Relaxed structures: HfZrSi2O8

In HfZrSi2O8, one Si atom in 6 (site 2 of 2) was replaced by Al or Ga. All runs used one cell of 36 atoms, in which the atoms and the lattice relaxed.

Al substituting for Si (site 2 of 2) in HfZrSi2O8 (I-4m2), 1 in 6, spin-polarized, relaxed in PBEsol (Quantum ESPRESSO):
{"group": "I-4m2", "cell": {"a": 6.604, "c": 18.082}, "sites": [["Al", "2b", 0, 0, 0.5], ["Hf", "2a", 0, 0, 0], ["Hf", "4e", 0, 0, 0.3348], ["O", "8i", 0, 0.1831, 0.8933], ["O", "8i", 0, 0.185, 0.2272], ["O", "8i", 0, 0.1906, 0.5659], ["O", "8i", 0, 0.3137, 0.6916], ["O", "8i", 0, 0.3139, 0.0231], ["O", "8i", 0, 0.3159, 0.3568], ["Si", "2d", 0, 0.5, 0.75], ["Si", "4e", 0, 0, 0.1673], ["Si", "4f", 0, 0.5, 0.0826], ["Zr", "2c", 0, 0.5, 0.25], ["Zr", "4f", 0, 0.5, 0.5861]]}

Ga substituting for Si (site 2 of 2) in HfZrSi2O8 (I-4m2), 1 in 6, relaxed in PBEsol (Quantum ESPRESSO):
{"group": "I-4m2", "cell": {"a": 6.609, "c": 18.193}, "sites": [["Ga", "2c", 0, 0.5, 0.25], ["Hf", "2d", 0, 0.5, 0.75], ["Hf", "4f", 0, 0.5, 0.0833], ["O", "8i", 0, 0.1837, 0.1066], ["O", "8i", 0, 0.1858, 0.7731], ["O", "8i", 0, 0.1864, 0.4423], ["O", "8i", 0, 0.307, 0.3196], ["O", "8i", 0, 0.315, 0.9769], ["O", "8i", 0, 0.3173, 0.6433], ["Si", "2b", 0, 0, 0.5], ["Si", "4e", 0, 0, 0.1673], ["Si", "4f", 0, 0.5, 0.5829], ["Zr", "2a", 0, 0, 0], ["Zr", "4e", 0, 0, 0.3372]]}
